Relaxed structures from a DFT study of interstitial P in ZrO2 (Pca21)

They can include metastable forms and reference structures, such as a clean host or a free molecule. Learned potentials proposed many of the starting structures, and made any amorphous part.

A periodic cell (O64PZr32, charge +3), relaxed in r2SCAN:
97
Lattice="10.5722 0 0 5.2861 -10.1442 0 5.2861 0 -10.1948" pbc="T T T"
Zr 10.733 -8.878 -10.171
Zr 13.339 -6.232 -10.191
Zr 18.642 -6.203 -10.177
Zr 10.721 -3.881 -10.184
Zr 15.994 -3.893 -10.165
Zr 15.951 -8.899 -10.136
Zr 8.03 -1.168 -10.106
O 19.867 -9.903 -8.984
O 14.595 -9.947 -8.909
O 11.97 -5.211 -8.946
O 17.245 -5.23 -8.934
O 9.325 -4.854 -8.937
O 14.603 -4.875 -8.928
O 11.965 -0.175 -8.882
O 6.669 -0.159 -8.849
O 11.309 -7.901 -8.418
O 13.908 -7.293 -8.395
O 8.638 -7.234 -8.39
O 11.273 -2.856 -8.363
O 6.017 -2.826 -8.413
O 13.899 -2.172 -8.418
O 16.558 -7.962 -8.346
O 8.633 -2.165 -8.286
Zr 5.031 -1.126 -7.768
Zr 15.658 -6.282 -7.699
Zr 10.413 -6.22 -7.708
Zr 7.77 -3.887 -7.667
Zr 13.033 -3.859 -7.66
Zr 10.429 -1.09 -7.662
Zr 13.067 -8.971 -7.559
Zr 18.355 -8.954 -7.644
O 9.091 -9.999 -6.381
O 14.579 -9.865 -6.374
O 6.526 -5.398 -6.424
O 11.84 -5.303 -6.395
O 14.432 -4.905 -6.4
O 9.223 -4.825 -6.395
O 6.293 -0.048 -6.375
O 11.831 -0.213 -6.332
O 9.848 -7.198 -5.915
O 4.743 -2.238 -5.851
O 7.273 -7.952 -5.832
O 12.483 -7.966 -5.79
O 15.166 -7.222 -5.83
O 7.252 -3.18 -5.782
O 12.568 -2.917 -5.818
O 10.007 -2.098 -5.666
Zr 8.118 -6.21 -5.155
Zr 5.378 -4.17 -5.167
Zr 16.126 -8.896 -5.145
Zr 13.386 -6.305 -5.11
Zr 10.826 -3.998 -5.101
Zr 13.404 -1.191 -5.058
Zr 10.648 -8.744 -4.994
Zr 6.592 -1.49 -4.991
P 9.004 -1.272 -4.789
O 9.714 -0.15 -3.931
O 9.531 -10.085 -3.828
O 6.7 -5.272 -3.826
O 12.001 -5.274 -3.83
O 14.633 -4.958 -3.799
O 9.348 -4.893 -3.831
O 12.193 -0.158 -3.754
O 6.799 -0.073 -3.619
O 8.742 -7.347 -3.434
O 5.989 -2.784 -3.435
O 8.784 -2.241 -3.447
O 6.018 -7.959 -3.287
O 13.988 -7.362 -3.34
O 11.326 -2.898 -3.341
O 11.308 -7.853 -3.245
O 3.398 -2.236 -3.242
Zr 7.749 -3.9 -2.586
Zr 13.063 -3.888 -2.558
Zr 7.805 -8.906 -2.537
Zr 5.13 -6.302 -2.527
Zr 10.391 -6.2 -2.524
Zr 13.034 -8.851 -2.402
Zr 10.65 -1.31 -2.309
Zr 5.072 -1.193 -2.328
O 14.43 -10.006 -1.358
O 6.492 -5.199 -1.297
O 11.772 -5.21 -1.263
O 3.849 -4.857 -1.258
O 9.093 -4.85 -1.286
O 9.097 -9.961 -1.237
O 1.235 -0.1 -1.171
O 6.436 -0.104 -1.159
O 7.083 -2.743 -0.925
O 12.342 -2.722 -0.87
O 7.158 -7.854 -0.806
O 4.5 -7.27 -0.768
O 9.801 -7.239 -0.76
O 12.442 -7.891 -0.678
O 9.751 -2.228 -0.706
O 4.465 -2.201 -0.627
Zr 8.023 -1.137 -0.035

A periodic cell (O64PZr32, charge +5), relaxed in r2SCAN:
97
Lattice="10.5722 0 0 5.2861 -10.1442 0 5.2861 0 -10.1948" pbc="T T T"
Zr 16.043 -8.975 -10.176
Zr 16.009 -3.858 -10.174
Zr 18.585 -6.29 -10.093
Zr 10.683 -3.829 -10.107
Zr 8.083 -1.226 -10.141
Zr 13.513 -6.257 -9.997
O 19.917 -9.944 -8.953
O 12.027 -5.195 -8.975
O 14.62 -9.946 -8.915
O 9.366 -4.919 -8.914
O 14.683 -4.897 -8.88
O 6.675 -0.165 -8.949
O 12 -0.188 -8.919
O 17.288 -5.241 -8.84
O 11.415 -7.849 -8.621
O 16.608 -7.943 -8.356
O 6.013 -2.853 -8.382
O 11.28 -2.853 -8.394
O 8.665 -2.2 -8.386
O 13.939 -2.188 -8.402
O 8.674 -7.274 -8.321
O 13.998 -7.268 -8.289
Zr 13.04 -8.985 -7.67
Zr 10.46 -6.262 -7.699
Zr 5.129 -1.166 -7.683
Zr 10.419 -1.154 -7.653
Zr 18.339 -8.975 -7.638
Zr 15.756 -6.262 -7.572
Zr 7.767 -3.851 -7.627
Zr 13.068 -3.856 -7.648
O 9.166 -9.965 -6.387
O 14.463 -9.914 -6.382
O 11.786 -5.246 -6.407
O 9.19 -4.853 -6.412
O 14.441 -4.873 -6.383
O 6.531 -0.193 -6.402
O 11.798 -0.181 -6.385
O 6.538 -5.243 -6.271
O 12.448 -7.937 -5.91
O 7.199 -7.96 -5.77
O 9.857 -7.277 -5.847
O 7.196 -2.876 -5.801
O 12.494 -2.891 -5.83
O 4.556 -2.196 -5.85
O 9.851 -2.171 -5.838
O 15.145 -7.219 -5.728
Zr 8.167 -6.24 -5.265
Zr 15.974 -8.974 -5.17
Zr 13.292 -6.224 -5.193
Zr 13.355 -1.196 -5.165
Zr 10.748 -8.982 -5.125
Zr 10.708 -3.885 -5.117
Zr 5.394 -3.832 -5.132
Zr 8.102 -1.165 -5.147
O 9.365 -9.998 -3.852
O 14.513 -4.798 -3.854
O 11.925 -0.19 -3.865
O 14.622 -9.892 -3.816
O 11.961 -5.258 -3.818
O 9.337 -4.955 -3.834
O 6.679 -0.244 -3.836
O 6.814 -5.612 -3.641
O 11.167 -7.99 -3.271
O 13.761 -7.293 -3.339
O 5.996 -3.055 -3.256
O 11.227 -2.873 -3.287
O 8.623 -2.157 -3.315
O 3.31 -2.114 -3.253
O 8.474 -7.264 -3.152
O 6.025 -7.796 -3.061
Zr 7.878 -9.355 -2.573
Zr 12.956 -3.797 -2.561
Zr 5.165 -1.289 -2.564
Zr 10.362 -1.165 -2.568
Zr 12.967 -9.039 -2.539
P 7.115 -6.786 -2.461
Zr 4.585 -6.198 -2.536
Zr 10.494 -6.234 -2.487
Zr 7.867 -3.799 -2.533
O 6.61 -5.637 -1.418
O 9.183 -10.047 -1.252
O 14.397 -9.992 -1.284
O 9.126 -4.935 -1.253
O 6.495 -0.247 -1.277
O 1.225 -0.148 -1.287
O 11.773 -5.238 -1.231
O 3.779 -4.871 -1.239
O 7.361 -7.783 -1.138
O 9.794 -2.236 -0.795
O 12.482 -7.966 -0.746
O 4.474 -7.286 -0.741
O 9.901 -7.273 -0.664
O 7.189 -2.993 -0.747
O 1.883 -2.846 -0.735
O 4.564 -2.227 -0.738
Zr 5.362 -8.984 -0.021
Zr 8.061 -1.22 -0.007

A periodic cell (O128PZr64, charge +5), relaxed in r2SCAN:
193
Lattice="0 10.1442 10.1948 0 10.1442 -10.1948 -10.5722 10.1442 0" pbc="T T T"
O -1.217 10.328 -8.89
O -6.509 15.37 -8.882
O -9.143 20.094 -8.901
O -7.195 18.067 -8.406
O -1.875 12.999 -8.318
Zr -0.133 8.961 -7.618
Zr -2.807 11.291 -7.629
Zr -5.437 14.018 -7.639
Zr -8.099 16.415 -7.61
O -1.414 10.345 -6.357
O -4.071 15.032 -6.389
O -6.707 15.404 -6.352
O -9.333 20.107 -6.351
O -3.379 12.344 -5.868
O -6.002 13.006 -5.852
O -0.706 7.963 -5.789
O -0.698 13.041 -5.779
O -8.645 17.41 -5.799
O -3.362 17.394 -5.812
O -6.008 18.113 -5.817
O -8.663 22.496 -5.84
Zr -2.477 8.979 -5.121
Zr -5.136 11.322 -5.085
Zr -7.765 14.035 -5.096
Zr -2.498 14.025 -5.088
Zr -10.409 16.402 -5.072
Zr -5.144 16.391 -5.096
Zr -7.77 19.109 -5.101
Zr -10.422 21.475 -5.075
O -3.939 20.091 -3.857
O -1.24 5.18 -3.817
O -3.88 9.911 -3.817
O -6.51 10.317 -3.822
O -1.24 10.32 -3.813
O -9.138 15.023 -3.789
O -3.882 15.027 -3.82
O -6.513 15.402 -3.809
O -1.25 15.43 -3.807
O -9.168 20.07 -3.806
O -6.509 20.532 -3.801
O -9.193 25.157 -3.816
O -1.938 7.959 -3.286
O -4.582 12.315 -3.273
O -7.23 13.018 -3.279
O -1.955 13.023 -3.267
O -4.597 17.399 -3.258
O -7.242 18.12 -3.268
O -7.331 23.14 -3.316
O -9.888 17.375 -3.238
O -1.988 18.18 -3.212
O -9.897 22.443 -3.235
Zr -5.454 8.95 -2.567
Zr -0.067 3.927 -2.483
Zr -2.727 6.358 -2.508
Zr -0.161 8.964 -2.549
Zr -8.085 11.334 -2.541
Zr -2.813 11.316 -2.543
Zr -5.448 14.025 -2.542
Zr -0.193 14.03 -2.54
Zr -8.076 16.397 -2.544
Zr -2.817 16.395 -2.544
Zr -5.502 19.064 -2.548
Zr -8.161 21.404 -2.523
O -4.066 9.91 -1.267
O -6.698 10.321 -1.29
O -1.434 10.307 -1.261
O -4.071 15.022 -1.258
O -6.71 15.4 -1.259
O -1.445 15.393 -1.262
O -9.377 20.084 -1.255
O -4.056 20.12 -1.261
O -6.736 20.458 -1.259
O -1.422 5.223 -1.235
O -9.331 15.04 -1.246
O -1.406 20.407 -1.21
O -9.374 25.168 -1.248
O -0.772 7.904 -0.761
O -0.661 2.885 -0.665
O -3.393 7.141 -0.709
O -5.997 7.972 -0.72
O -8.623 12.334 -0.722
O -3.354 12.308 -0.702
O -5.988 13.022 -0.708
O -0.732 13.025 -0.696
O -8.646 17.411 -0.717
O -3.36 17.392 -0.696
O -6.002 18.101 -0.713
O -0.715 18.072 -0.704
O -8.666 22.465 -0.714
O -6.081 23.147 -0.733
O -8.67 27.582 -0.749
Zr -7.781 8.979 -0.006
Zr -2.494 8.953 0.002
Zr -10.381 11.324 0.032
Zr -5.12 11.319 -0.002
Zr -7.745 14.028 0.025
Zr -2.496 14.028 0.011
Zr -10.387 16.424 0.019
Zr -5.136 16.386 0.002
Zr -7.789 19.093 0.016
Zr -5.199 21.444 0.008
Zr -10.438 21.474 0.006
Zr -10.426 26.529 0.014
Zr -2.473 19.024 0.081
Zr -7.847 24.136 0.09
Zr -2.349 3.908 0.204
Zr -5.201 6.372 0.151
O -3.838 4.958 1.223
O -1.171 5.246 1.326
O -3.873 9.945 1.279
O -6.525 10.338 1.274
O -1.247 10.321 1.278
O -9.127 15.038 1.297
O -3.877 15.02 1.314
O -6.495 15.409 1.29
O -1.232 15.402 1.281
O -9.161 20.107 1.291
O -3.885 20.122 1.267
O -6.5 20.505 1.274
O -9.161 25.184 1.32
O -4.467 22.578 1.619
O -1.939 7.943 1.816
O -9.836 12.329 1.828
O -9.854 17.424 1.816
O -4.571 17.416 1.841
O -7.214 18.124 1.833
O -9.861 22.494 1.823
O -7.206 23.144 1.846
O -9.862 27.552 1.842
O -4.587 7.287 1.861
O -4.588 12.311 1.873
O -7.207 13.043 1.865
O -1.95 13.048 1.897
O -1.935 18.104 1.877
Zr -5.47 8.996 2.548
Zr -0.169 8.967 2.546
Zr -8.096 11.336 2.544
Zr -2.809 11.322 2.549
Zr -0.148 14.046 2.542
Zr -8.079 16.422 2.543
Zr -2.823 16.403 2.548
Zr -5.445 19.115 2.532
Zr -0.101 3.865 2.598
Zr -2.784 6.265 2.58
Zr -5.448 14.029 2.561
Zr -8.109 21.461 2.567
O -1.421 5.248 3.839
O -4.066 9.954 3.815
O -1.422 10.334 3.836
O -6.691 10.356 3.828
O -9.34 15.048 3.83
O -6.699 15.414 3.817
O -1.397 15.44 3.8
O -9.356 20.088 3.834
O -4.063 20.103 3.817
O -6.716 20.459 3.822
O -4.053 15.029 3.903
O -9.356 25.168 3.859
O -0.735 7.942 4.369
O -6.001 13.046 4.442
O -0.725 13.027 4.411
O -8.645 17.404 4.388
O -3.366 17.389 4.417
O -5.997 18.105 4.369
O -8.654 22.468 4.388
O -3.368 12.314 4.459
Zr -2.428 14.052 4.937
Zr -5.17 11.296 5.023
Zr -7.828 14.063 5.026
Zr -2.478 8.923 5.058
Zr -10.435 16.382 5.085
Zr -5.171 16.471 5.069
Zr -7.793 19.113 5.098
Zr -10.384 21.461 5.088
O -6.618 15.469 6.347
O -1.201 10.314 6.376
O -9.152 20.108 6.388
O -3.775 14.657 6.56
O -9.9 17.404 6.908
O -7.216 18.1 6.929
O -9.946 22.481 6.946
O -4.571 17.247 6.955
O -2.094 13.023 7.069
O -4.532 12.479 7.155
Zr -2.718 10.913 7.64
Zr -8.184 16.458 7.646
Zr -0.123 8.928 7.684
P -3.448 13.485 7.747
Zr -5.946 14.105 7.678
O -3.924 14.635 8.784
O -9.349 20.111 8.939
O -6.758 15.434 8.974
O -3.206 12.492 9.078

A periodic cell (O64PZr32, charge +5), relaxed in HSE06:
97
Lattice="10.5722 0 0 5.2861 -10.1442 0 5.2861 0 -10.1948" pbc="T T T"
Zr 16.046 -8.943 -10.155
Zr 16.05 -3.87 -10.183
Zr 10.721 -3.837 -10.15
Zr 8.065 -1.205 -10.153
O 14.654 -9.968 -8.872
O 19.994 -9.91 -8.861
O 17.35 -5.229 -8.87
O 9.329 -4.866 -8.905
O 14.792 -4.893 -8.896
O 12.009 -0.202 -8.908
O 6.715 -0.033 -8.902
O 12.328 -5.294 -8.725
O 8.515 -7.448 -8.594
O 6.078 -2.71 -8.547
O 14.039 -2.132 -8.535
O 16.479 -7.968 -8.395
O 11.378 -2.882 -8.4
O 8.657 -2.199 -8.404
O 13.726 -7.227 -8.312
O 11.344 -7.418 -8.214
Zr 13.155 -9.151 -7.611
Zr 18.269 -9.056 -7.619
Zr 15.704 -6.271 -7.568
Zr 7.614 -3.79 -7.569
Zr 13.18 -3.623 -7.61
Zr 10.401 -1.25 -7.632
Zr 5.128 -1.149 -7.636
P 12.475 -6.399 -7.461
Zr 9.704 -6.309 -7.482
O 13.688 -5.498 -6.68
O 11.373 -5.431 -6.591
O 6.013 -4.956 -6.362
O 9.072 -10.102 -6.315
O 11.749 -10.141 -6.35
O 14.413 -10.042 -6.314
O 11.738 -0.214 -6.319
O 12.511 -7.577 -6.239
O 8.683 -5.04 -6.239
O 14.882 -2.491 -6.149
O 17.674 -7.84 -6.006
O 12.4 -2.934 -5.873
O 7.026 -2.646 -5.889
O 9.751 -2.351 -5.929
O 9.627 -7.447 -5.765
O 15.093 -7.356 -5.776
Zr 16.069 -8.939 -5.059
Zr 10.678 -3.914 -5.076
Zr 13.316 -1.251 -5.064
Zr 10.655 -8.99 -5.025
Zr 8.127 -1.205 -5.006
Zr 5.417 -3.666 -4.892
Zr 7.951 -6.474 -4.739
Zr 13.406 -6.507 -4.694
O 14.704 -5.012 -3.914
O 9.411 -10.013 -3.773
O 14.73 -9.983 -3.775
O 12.071 -5.167 -3.847
O 9.46 -4.999 -3.78
O 6.744 -0.13 -3.787
O 12.087 -0.13 -3.762
O 11.693 -7.72 -3.661
O 6.786 -5.104 -3.711
O 6.353 -7.7 -3.496
O 3.612 -2.356 -3.503
O 11.409 -2.778 -3.438
O 8.779 -2.244 -3.352
O 8.914 -7.412 -3.186
O 6.171 -2.737 -3.231
O 14.238 -7.414 -3.138
Zr 13.097 -3.83 -2.581
Zr 13.105 -9.01 -2.489
Zr 10.55 -6.257 -2.526
Zr 5.262 -6.199 -2.475
Zr 7.873 -3.8 -2.451
Zr 5.174 -1.157 -2.466
Zr 10.503 -1.198 -2.524
Zr 7.811 -8.989 -2.438
O 11.856 -5.189 -1.276
O 9.242 -4.89 -1.284
O 3.92 -4.85 -1.332
O 6.548 -0.14 -1.254
O 9.158 -9.998 -1.215
O 14.486 -9.91 -1.221
O 1.2 -0.1 -1.231
O 6.574 -5.205 -1.139
O 12.417 -7.84 -0.905
O 1.914 -2.762 -0.906
O 7.188 -7.873 -0.757
O 9.827 -2.236 -0.846
O 9.867 -7.277 -0.709
O 4.607 -7.206 -0.716
O 7.211 -2.826 -0.715
O 4.557 -2.216 -0.736
Zr 8.185 -6.207 -0.093
Zr 13.368 -6.193 -0.076
Zr 5.418 -8.89 -0.003
Zr 8.138 -1.152 -0.028

A periodic cell (O64PZr32, charge +4, net moment 1 μB), relaxed in HSE06:
97
Lattice="10.5722 0 0 5.2861 -10.1442 0 5.2861 0 -10.1948" pbc="T T T"
Zr 16.505 -8.993 -10.174
Zr 18.733 -6.197 -10.177
Zr 10.695 -3.805 -10.184
Zr 7.985 -1.252 -10.168
Zr 10.643 -9.005 -10.122
P 14.184 -8.43 -10.073
O 14.305 -9.754 -9.001
O 19.892 -9.974 -8.878
O 11.978 -5.182 -8.897
O 17.313 -5.242 -8.925
O 9.362 -4.863 -8.912
O 14.627 -4.937 -8.928
O 6.588 -0.234 -8.885
O 12.029 -0.217 -8.872
O 13.924 -7.456 -8.75
O 16.648 -7.936 -8.37
O 8.662 -7.282 -8.396
O 6.007 -2.896 -8.38
O 11.258 -2.852 -8.358
O 13.935 -2.236 -8.384
O 8.63 -2.132 -8.39
O 11.272 -7.944 -8.342
Zr 10.377 -6.258 -7.619
Zr 15.763 -6.246 -7.644
Zr 7.77 -3.872 -7.635
Zr 13.032 -3.856 -7.583
Zr 5.078 -1.239 -7.623
Zr 10.405 -1.228 -7.567
Zr 12.857 -9.038 -7.498
Zr 18.38 -8.949 -7.538
O 14.376 -10.018 -6.391
O 6.492 -5.269 -6.389
O 11.775 -5.261 -6.36
O 9.123 -4.91 -6.366
O 14.432 -4.928 -6.396
O 11.737 -0.164 -6.355
O 9.111 -10.003 -6.294
O 6.43 -0.192 -6.331
O 15.066 -7.337 -5.997
O 7.183 -7.951 -5.774
O 12.438 -7.95 -5.791
O 9.81 -7.298 -5.831
O 7.2 -2.893 -5.829
O 12.477 -2.884 -5.818
O 4.535 -2.241 -5.82
O 9.848 -2.228 -5.85
Zr 15.974 -8.956 -5.121
Zr 8.086 -6.256 -5.08
Zr 13.377 -6.255 -5.108
Zr 5.431 -3.91 -5.118
Zr 10.719 -3.912 -5.091
Zr 8.076 -1.222 -5.081
Zr 13.366 -1.233 -5.055
Zr 10.685 -8.951 -5.024
O 14.652 -9.983 -3.833
O 11.98 -5.28 -3.826
O 6.694 -5.243 -3.83
O 9.347 -4.904 -3.832
O 14.616 -4.891 -3.842
O 6.713 -0.18 -3.837
O 11.974 -0.198 -3.842
O 9.334 -9.98 -3.726
O 13.994 -7.296 -3.36
O 6.029 -7.941 -3.259
O 8.658 -7.27 -3.255
O 6.008 -2.862 -3.296
O 11.294 -2.883 -3.288
O 8.658 -2.192 -3.279
O 11.296 -7.96 -3.234
O 3.367 -2.196 -3.235
Zr 7.726 -8.982 -2.676
Zr 13.124 -8.99 -2.626
Zr 5.111 -6.245 -2.564
Zr 10.435 -6.239 -2.599
Zr 7.767 -3.867 -2.601
Zr 13.034 -3.905 -2.573
Zr 5.175 -1.233 -2.56
Zr 10.431 -1.187 -2.543
O 14.465 -9.961 -1.263
O 11.787 -5.279 -1.273
O 6.505 -5.232 -1.287
O 3.882 -4.855 -1.276
O 9.183 -4.815 -1.309
O 6.628 -0.267 -1.319
O 1.249 -0.121 -1.272
O 9.142 -9.625 -1.109
O 12.642 -7.89 -0.825
O 4.7 -7.248 -0.722
O 9.766 -7.242 -0.672
O 1.923 -2.905 -0.741
O 7.213 -2.926 -0.712
O 9.896 -2.181 -0.714
O 4.553 -2.055 -0.702
O 7.462 -8.034 -0.507
Zr 8.015 -5.898 -0.03
Zr 10.765 -3.897 0.001
Zr 8.148 -1.254 -0.01

A periodic cell (O64PZr32, charge +3), relaxed in HSE06:
97
Lattice="10.5722 0 0 5.2861 -10.1442 0 5.2861 0 -10.1948" pbc="T T T"
Zr 18.68 -6.263 -10.19
Zr 10.757 -3.936 -10.193
Zr 10.705 -8.946 -10.12
Zr 8.054 -1.252 -10.142
O 12.014 -5.273 -8.95
O 9.358 -4.908 -8.957
O 12.001 -0.211 -8.984
O 14.682 -9.977 -8.934
O 19.916 -9.982 -8.893
O 17.29 -5.262 -8.937
O 14.655 -4.913 -8.941
O 6.726 -0.19 -8.904
O 16.601 -7.969 -8.387
O 8.695 -7.302 -8.385
O 13.974 -7.269 -8.382
O 6.022 -2.851 -8.419
O 11.328 -2.908 -8.403
O 8.679 -2.179 -8.351
O 13.965 -2.216 -8.412
O 11.347 -7.972 -8.307
Zr 13.204 -9.011 -7.779
Zr 18.326 -8.993 -7.722
Zr 10.449 -6.254 -7.697
Zr 15.73 -6.266 -7.672
Zr 7.774 -3.867 -7.715
Zr 13.085 -3.929 -7.685
Zr 5.08 -1.228 -7.658
Zr 10.491 -1.19 -7.676
O 14.521 -10.008 -6.403
O 11.915 -5.331 -6.41
O 6.535 -5.231 -6.4
O 14.507 -4.886 -6.389
O 9.192 -4.743 -6.44
O 6.696 -0.24 -6.404
O 11.809 -0.156 -6.382
O 9.054 -10.004 -6.349
O 12.55 -2.953 -5.872
O 4.598 -2.176 -5.853
O 15.244 -7.275 -5.832
O 9.958 -6.925 -5.806
O 7.26 -2.913 -5.837
O 10.015 -2.232 -5.839
O 12.726 -8.174 -5.731
O 7.487 -7.951 -5.747
P 11.725 -9.294 -5.265
Zr 8.053 -5.98 -5.171
Zr 16.064 -8.988 -5.062
Zr 13.493 -6.216 -5.099
Zr 10.816 -3.993 -5.125
Zr 5.46 -3.844 -5.102
Zr 8.349 -1.367 -5.142
Zr 13.341 -1.32 -5.059
Zr 9.429 -8.546 -4.868
O 6.994 -0.006 -4.053
O 14.673 -4.938 -3.857
O 14.778 -10.011 -3.818
O 12.034 -5.296 -3.849
O 6.719 -5.205 -3.821
O 9.354 -4.907 -3.845
O 12.052 -0.201 -3.79
O 9.301 -10.125 -3.662
O 8.626 -7.361 -3.362
O 11.227 -7.978 -3.277
O 13.95 -7.275 -3.297
O 11.325 -2.901 -3.337
O 6.047 -2.815 -3.321
O 3.383 -2.341 -3.322
O 8.693 -2.218 -3.294
O 6.013 -7.964 -3.24
Zr 10.441 -6.3 -2.56
Zr 13.118 -8.902 -2.484
Zr 5.145 -6.278 -2.541
Zr 13.041 -3.955 -2.545
Zr 7.781 -3.881 -2.529
Zr 10.451 -1.232 -2.542
Zr 7.665 -9.02 -2.37
Zr 5.053 -1.309 -2.438
O 6.485 -0.184 -1.39
O 14.418 -9.983 -1.259
O 6.524 -5.273 -1.286
O 11.782 -5.294 -1.287
O 3.868 -4.932 -1.294
O 9.15 -4.915 -1.29
O 9.091 -10.029 -1.188
O 1.165 -0.187 -1.221
O 9.826 -7.319 -0.779
O 1.911 -2.902 -0.759
O 7.187 -2.873 -0.774
O 9.843 -2.238 -0.761
O 7.188 -7.964 -0.655
O 12.5 -7.962 -0.723
O 4.562 -7.298 -0.741
O 4.532 -2.258 -0.71
Zr 10.738 -8.983 -0.058
Zr 8.119 -6.252 -0.014
Zr 10.733 -3.912 -0.026
Zr 8.106 -1.22 -0.038

A periodic cell (O64PZr32, charge +2, net moment 1 μB), relaxed in HSE06:
97
Lattice="10.5722 0 0 5.2861 -10.1442 0 5.2861 0 -10.1948" pbc="T T T"
Zr 8.062 -1.233 -10.154
Zr 10.74 -8.95 -10.147
O 12.022 -5.268 -8.954
O 9.36 -4.906 -8.963
O 12.005 -0.211 -8.984
O 14.685 -9.97 -8.923
O 19.927 -9.979 -8.903
O 17.298 -5.262 -8.937
O 14.664 -4.913 -8.936
O 6.733 -0.189 -8.899
O 16.599 -7.967 -8.392
O 8.699 -7.3 -8.407
O 13.968 -7.265 -8.369
O 11.324 -2.908 -8.397
O 6.016 -2.848 -8.416
O 13.958 -2.215 -8.412
O 11.351 -7.968 -8.314
O 8.679 -2.17 -8.347
Zr 13.197 -9.007 -7.766
Zr 18.329 -8.985 -7.727
Zr 10.444 -6.254 -7.695
Zr 15.734 -6.266 -7.67
Zr 7.771 -3.857 -7.717
Zr 13.089 -3.931 -7.684
Zr 5.073 -1.221 -7.659
Zr 10.49 -1.186 -7.672
O 9.042 -10 -6.351
O 14.511 -10.006 -6.402
O 11.914 -5.332 -6.409
O 6.528 -5.215 -6.403
O 14.503 -4.889 -6.388
O 9.197 -4.704 -6.445
O 6.67 -0.228 -6.4
O 11.81 -0.149 -6.388
O 12.55 -2.947 -5.87
O 4.598 -2.179 -5.86
O 7.443 -7.909 -5.803
O 15.225 -7.285 -5.836
O 9.915 -6.91 -5.838
O 7.256 -2.896 -5.84
O 10.019 -2.213 -5.823
O 12.69 -8.175 -5.712
P 11.672 -9.293 -5.249
Zr 8.073 -5.982 -5.182
Zr 16.09 -8.99 -5.058
Zr 13.492 -6.225 -5.1
Zr 10.818 -3.981 -5.122
Zr 5.458 -3.845 -5.102
Zr 8.341 -1.348 -5.138
Zr 13.342 -1.307 -5.051
Zr 9.372 -8.537 -4.83
O 6.966 -0.016 -4.046
O 12.032 -5.307 -3.851
O 14.679 -4.953 -3.861
O 14.752 -9.994 -3.818
O 6.719 -5.208 -3.822
O 9.359 -4.878 -3.848
O 11.981 -0.304 -3.792
O 4.018 -0.034 -3.634
O 6.011 -7.981 -3.259
O 11.222 -7.984 -3.256
O 8.638 -7.291 -3.314
O 13.947 -7.272 -3.29
O 11.308 -2.937 -3.306
O 6.053 -2.826 -3.323
O 3.392 -2.373 -3.329
O 8.684 -2.209 -3.29
Zr 10.438 -6.29 -2.56
Zr 7.702 -9.051 -2.451
Zr 13.124 -8.911 -2.497
Zr 5.159 -6.288 -2.547
Zr 13.041 -3.96 -2.543
Zr 7.786 -3.889 -2.534
Zr 10.448 -1.229 -2.546
Zr 5.068 -1.317 -2.429
O 6.507 -0.196 -1.386
O 14.435 -9.985 -1.264
O 6.528 -5.275 -1.29
O 11.791 -5.296 -1.28
O 3.879 -4.935 -1.299
O 9.153 -4.914 -1.289
O 9.129 -10.017 -1.176
O 1.187 -0.207 -1.228
O 7.189 -2.871 -0.775
O 9.846 -2.241 -0.75
O 7.204 -7.965 -0.661
O 12.516 -7.974 -0.722
O 4.574 -7.3 -0.749
O 9.855 -7.299 -0.75
O 1.926 -2.908 -0.743
O 4.533 -2.263 -0.7
Zr 10.742 -8.985 -0.061
Zr 8.119 -6.273 -0.022
Zr 13.402 -6.268 -0.003
Zr 5.477 -3.94 0
Zr 10.738 -3.914 -0.024
Zr 8.115 -1.217 -0.041
